Hexagonal Re3MoTe8 from first principles

This crystal was derived from W3MoTe8 (P-6m2; itself made from WTe2 by substitution) by replacing W by Re.

Method
Structure relaxed by rev-vdW-DF2 in the program VASP.

Computing times, on virtual CPUs of a shared server
Method | k-points | One run
rev-vdW-DF2 (VASP) | 11×11×1 | 3.5 min on 16 CPUs
One run is the wall time to compute the 12-atom cell from scratch, at fixed geometry with those k-points, plus any analysis of its bands, orbitals and charges, which differs between methods.

A machine-learned potential finds that this structure, once disturbed, distorts and gains at least 85 meV per atom. The density of states is a broadened average over interpolated bands, and can be 20% or more from the value at the Fermi level itself.

Properties
Property | rev-vdW-DF2
Volume per atom (Å³) | 25.74
Density of states within 0.4 eV of E_F (states/eV per atom) | 0.69

It has no band gap in rev-vdW-DF2, and the states at the Fermi level are mainly Re d. Local-orbital optB88-vdW in the program CP2K disagrees on the volume per atom, giving 27.73 Å³.

Structure
The crystal is hexagonal, P-6m2 (No. 187), with a = 3.632 Å, c = 27.039 Å. Its sites are Mo 1f (2/3, 1/3, 1/2); Te 2i (2/3, 1/3, 0.3106), 2g (0, 0, 0.0628), 2i (2/3, 1/3, 0.1851), 2g (0, 0, 0.4342); Re 1e (2/3, 1/3, 0), 2g (0, 0, 0.2479).